Pt3GeSe4Te4 (Cm)

Pt3GeSe4Te4 was built from PtSeTe (P21/m) by replacing 25% of the Pt by Ge in an ordered pattern.

Our DFT code relaxed the cell in rVV10, with our DFT code's soft PAW datasets, plane waves to 420 eV, Gaussian smearing of 0.1 eV. A copy was also relaxed with r2SCAN+rVV10 (our DFT code).

Computing times, on virtual CPUs of a shared AMD EPYC server
Method | k-points | One run
rVV10 (our DFT code) | 5×5×5 | 2.3 min on 1 CPU
r2SCAN-L (VASP) | 5×5×5 | not given
r2SCAN+rVV10 (our DFT code) | 5×5×5 | 69 s on 2 CPUs
One run is the wall time to compute the 12-atom cell from scratch, at fixed geometry with those k-points, plus any analysis of its bands, orbitals and charges, which differs between methods.

The density of states is a broadened average over interpolated bands, and can be 20% or more from the value at the Fermi level itself. The geometry comes from the rVV10 functional, which tends to make lattice constants too large, by up to about 3%.

The crystal is monoclinic (Cm). Its primitive cell in fractional coordinates:
a, b, c = 6.743, 6.743, 7.917 Å; α, β, γ = 106.64°, 107.62°, 107.96°
Se 0.5478 0.2919 0.0897
Se 0.0413 0.793 0.0842
Se 0.9484 0.205 0.9218
Se 0.4668 0.7234 0.9218
Te 0.9374 0.2085 0.3959
Te 0.4534 0.708 0.4113
Te 0.558 0.2877 0.5823
Te 0.0446 0.7743 0.5823
Ge 0.2511 0.2681 0.7692
Pt 0.7531 0.7547 0.7578
Pt 0.2492 0.2429 0.2419
Pt 0.749 0.7427 0.2419

Property | rVV10 | r2SCAN+rVV10
Formation energy (eV/atom) | −0.275 | −0.348
Volume per atom (Å³) | 24.70 | 23.80
Bulk modulus (GPa) | 50 | 42
Density of states within 0.4 eV of E_F (states/eV per atom) | 0.36 | 0.24
Shear modulus (GPa) | 26 | 26
Debye temperature from elasticity (K) | 201 | 198

It has no band gap in rVV10.

At 0 K, rVV10 finds no imaginary vibration at the zone centre.